Relaxed structures: CuBiOTe

In CuBiOTe, one Cu atom in 8 was replaced by Mn, Zn or Pt. All runs used one cell of 32 atoms, in which the atoms and the lattice relaxed.

CuBiOTe (P4/nmm), relaxed in TPSS (VASP):
{"group": "P4/nmm", "origin": 2, "cell": {"a": 4.032, "c": 9.601}, "sites": [["Bi", "2c", 0.25, 0.25, 0.1269], ["Cu", "2b", 0.25, 0.75, 0.5], ["O", "2a", 0.25, 0.75, 0], ["Te", "2c", 0.25, 0.25, 0.6807]]}

Mn substituting for Cu in CuBiOTe (P4/nmm), 1 in 8, spin-polarized, relaxed in PBEsol (VASP):
{"group": "I-4m2", "cell": {"a": 8.012, "c": 19.184}, "sites": [["Bi", "8i", 0, 0.2474, 0.6873], ["Bi", "8i", 0, 0.2523, 0.1853], ["Cu", "2b", 0, 0, 0.5], ["Cu", "4f", 0, 0.5, 0.0027], ["Cu", "8g", 0.247, 0.247, 0.5], ["Mn", "2a", 0, 0, 0], ["O", "2c", 0, 0.5, 0.25], ["O", "2d", 0, 0.5, 0.75], ["O", "4e", 0, 0, 0.2484], ["O", "8h", 0.249, 0.251, 0.25], ["Te", "8i", 0, 0.2479, 0.4101], ["Te", "8i", 0, 0.255, 0.9115]]}

Zn substituting for Cu in CuBiOTe (P4/nmm), 1 in 8, relaxed in PBEsol (VASP):
{"group": "I-4m2", "cell": {"a": 8.02, "c": 19.196}, "sites": [["Bi", "8i", 0, 0.2473, 0.6873], ["Bi", "8i", 0, 0.2521, 0.1855], ["Cu", "2b", 0, 0, 0.5], ["Cu", "4f", 0, 0.5, 0.0036], ["Cu", "8g", 0.2421, 0.2421, 0.5], ["O", "2c", 0, 0.5, 0.25], ["O", "2d", 0, 0.5, 0.75], ["O", "4e", 0, 0, 0.2484], ["O", "8h", 0.2492, 0.2508, 0.25], ["Te", "8i", 0, 0.2478, 0.4091], ["Te", "8i", 0, 0.2561, 0.9127], ["Zn", "2a", 0, 0, 0]]}

Pt substituting for Cu in CuBiOTe (P4/nmm), 1 in 8, relaxed in PBEsol (VASP):
{"group": "I-4m2", "cell": {"a": 7.953, "c": 19.373}, "sites": [["Bi", "8i", 0, 0.2485, 0.6869], ["Bi", "8i", 0, 0.2507, 0.1856], ["Cu", "2b", 0, 0, 0.5], ["Cu", "4f", 0, 0.5, 0.5016], ["Cu", "8g", 0.2454, 0.2454, 0], ["O", "2c", 0, 0.5, 0.25], ["O", "2d", 0, 0.5, 0.75], ["O", "4e", 0, 0, 0.2484], ["O", "8h", 0.2487, 0.2513, 0.25], ["Pt", "2a", 0, 0, 0], ["Te", "8i", 0, 0.2506, 0.4128], ["Te", "8i", 0, 0.255, 0.9079]]}

Pt substituting for Cu in CuBiOTe (P4/nmm), 1 in 8, relaxed in TPSS (VASP):
{"group": "I-4m2", "cell": {"a": 8.015, "c": 19.526}, "sites": [["Bi", "8i", 0, 0.2484, 0.6877], ["Bi", "8i", 0, 0.2508, 0.1862], ["Cu", "2b", 0, 0, 0.5], ["Cu", "4f", 0, 0.5, 0.5015], ["Cu", "8g", 0.245, 0.245, 0], ["O", "2c", 0, 0.5, 0.25], ["O", "2d", 0, 0.5, 0.75], ["O", "4e", 0, 0, 0.2484], ["O", "8h", 0.2486, 0.2514, 0.25], ["Pt", "2a", 0, 0, 0], ["Te", "8i", 0, 0.2504, 0.4119], ["Te", "8i", 0, 0.2549, 0.9072]]}
